Computed properties of Nb2ZrMoO8 (Pmm2)

Nb2ZrMoO8 was modelled from Hf2ZrTiO8 (Pmm2; itself made from HfO2 by substitution) by replacing Hf by Nb, then replacing Ti by Mo. The last PBEsol run on this cell left a force of 0.43 eV/Å and a stress of 1.9 GPa, so it isn't at rest in the electronic state that this run found.

Method
We optimised the atoms and lattice with plane-wave PBEsol in VASP, keeping the symmetry. We then ran revTPSS (VASP) on the result. For comparison we relaxed it with the machine-learned potential PET-OMat-S.

Computing times, on virtual CPUs of a shared server
Method | k-points | One run
PBEsol (VASP) | 9×9×3 | 3.5 min on 8 CPUs
revTPSS (VASP) | 9×9×3 | 39 min on 6 CPUs
PET-OMat-S | n/a | under 1 s on 1 CPU
One run is the wall time to compute the 12-atom cell from scratch, at fixed geometry with those k-points, plus any analysis of its bands, orbitals and charges, which differs between methods.

The density of states is a broadened average over interpolated bands, and can be 20% or more from the value at the Fermi level itself. The orbitals' densities at the program's own Fermi level add up to more than the PBEsol density of states. Two such values in three are over 10% too low, and some by half. PBEsol often misses the gap of magnetic compounds like this one. The spins were started parallel, and another order may lie lower.

Structure
The crystal is orthorhombic (Pmm2). Its primitive cell in extended XYZ format, in Å:
12
Lattice="3.5289 0 0 0 3.5098 0 0 0 9.9318" pbc="T T T"
O 0 1.755 3.584
O 1.764 0 3.841
O 1.764 0 1.355
O 0 1.755 1.161
O 0 1.755 8.629
O 1.764 0 8.83
O 1.764 0 6.281
O 0 1.755 6.034
Mo 0 0 0.016
Zr 1.764 1.755 7.481
Nb 1.764 1.755 2.456
Nb 0 0 4.956

Stability
At 0 K, PET-OMat-S finds it unstable, with imaginary vibration in a supercell of 48 atoms (down to 51i cm⁻¹).

Properties
Property | Method and value
Formation energy (eV/atom) | PBEsol gives −2.517
Spin moment per atom (μB) | PBEsol gives 0.00, revTPSS gives 0.33
Volume per atom (Å³) | PBEsol gives 10.25, PET-OMat-S gives 10.84
Bulk modulus (GPa) | PET-OMat-S gives 182
Density of states within 0.4 eV of E_F (states/eV per atom) | PBEsol gives 0.85, revTPSS gives 0.41

It has no band gap in PBEsol, and the states at the Fermi level are mainly Nb d and Mo d. In Quantum ESPRESSO, PBEsol converged to another spin state.